Crystal record: ZnAsSe2S (P-1)

ZnAsSe2S was built from ZnPS3 (R-3) by replacing 66.7% of the S by Se in an ordered pattern, then replacing P by As.

Method
Structure relaxed by r2SCAN+D3(BJ) in our DFT code. Relaxed separately: the hybrid HSE06+D3(BJ) (our DFT code) and rVV10 (our DFT code).

Computing times, on virtual CPUs of a shared AMD EPYC server
Method | k-points | One run
r2SCAN+D3(BJ) (our DFT code) | 5×5×4 | 3.9 min on 1 CPU
rVV10 (our DFT code) | 5×5×4 | 1.8 min on 1 CPU
r2SCAN+D4 (our DFT code) | 5×5×4 | 78 s on 1 CPU
DD-RSH-CAM (VASP) | 3×3×2 | not given
HSE06+D3(BJ) (our DFT code) | 3×3×2 | 82 s on 1 CPU
One run is the wall time to compute the 10-atom cell from scratch, at fixed geometry with those k-points, plus any analysis of its bands, orbitals and charges, which differs between methods. One run of DD-RSH-CAM (VASP) leaves out the run for its permittivity. Semilocal runs correct the energies, forces and stresses of HSE06+D3(BJ) (our DFT code) for a coarse k-mesh, and a single run's time leaves them out.

The formation energy's elemental references include the S8 molecule. HSE06+D3(BJ) (our DFT code): In tests on layered crystals, this functional made a layer's own lattice about 1% too small, and put the layers about 3% too close. The HSE06+D3(BJ) k-mesh is coarse, which can put its gap about 0.05 eV off.

Structure
The crystal is triclinic (P-1). Its primitive cell in POSCAR format:
ZnAsSe2S
1.0
3.1889 5.4325 -0.0228
-3.123 5.3946 -0.0215
-0.0236 -3.6364 6.6423
As Se S Zn
2 4 2 2
Direct
0.5611 0.5539 0.6818
0.4389 0.4461 0.3182
0.767 0.0606 0.2411
0.233 0.9394 0.7589
0.0593 0.4115 0.241
0.9407 0.5885 0.759
0.4197 0.769 0.2611
0.5803 0.231 0.7389
0.8253 0.8363 0.4982
0.1747 0.1637 0.5018

Stability
At 0 K, r2SCAN+D3(BJ) finds no imaginary vibration at the zone centre.

Properties
Band gap (eV): r2SCAN+D3(BJ) gives 1.39, HSE06+D3(BJ) gives 1.98, rVV10 gives 0.55
Formation energy (eV/atom): r2SCAN+D3(BJ) gives −0.298, HSE06+D3(BJ) gives −0.313, rVV10 gives −0.205
Volume per atom (Å³): r2SCAN+D3(BJ) gives 22.65, HSE06+D3(BJ) gives 21.63, rVV10 gives 23.65
Bulk modulus (GPa): HSE06+D3(BJ) gives 38, rVV10 gives 32
Harmonic-mean electron mass (m_e): rVV10 gives 0.126
Harmonic-mean hole mass (m_e): HSE06+D3(BJ) gives 0.70

In r2SCAN+D3(BJ) the gap is indirect; the valence edge is mainly Se p.